Orthorhombic InGa3Sb3As from first principles

This crystal was modelled from InGa3Sb4 (Amm2; itself made from GaSb by substitution) by replacing 25% of the Sb by As in an ordered pattern.

Method
Structure relaxed by PBE in the program GPAW. Relaxed separately: the machine-learned potential PET-OMat-S.

Computing times, on virtual CPUs of a shared server
Method | k-points | One run
PBE (GPAW) | 6×4×4 | 3 min on 2 CPUs
PET-OMat-S | n/a | under 1 s on 1 CPU
One run is the wall time to compute the 8-atom cell from scratch, at fixed geometry with those k-points, plus any analysis of its bands, orbitals and charges, which differs between methods.

Structure
Orthorhombic, Amm2 (No. 38), with a = 4.392 Å, b = 8.761 Å, c = 12.406 Å
Ga 4d (0, 0.259, 0.2538), 2b (1/2, 0, 0.5002)
In 2b (1/2, 0, 0.9913)
As 2a (0, 0, 0.8669)
Sb 2a (0, 0, 0.3752), 4e (1/2, 0.258, 0.1294)

In has 2 As at 2.68 and 2 Sb at 2.83 Å.

Properties
Property | PBE | PET-OMat-S
Formation energy (eV/atom) | −0.187 | −0.164
Volume per atom (Å³) | 29.84 | 29.92
Bulk modulus (GPa) | 47 | 44

It has no band gap in PBE.

Stability
At 0 K, PBE finds no imaginary vibration at the zone centre, though local-orbital PBE+D3(BJ) in the program CP2K finds it unstable, with imaginary vibration at the zone centre (down to 69i cm⁻¹).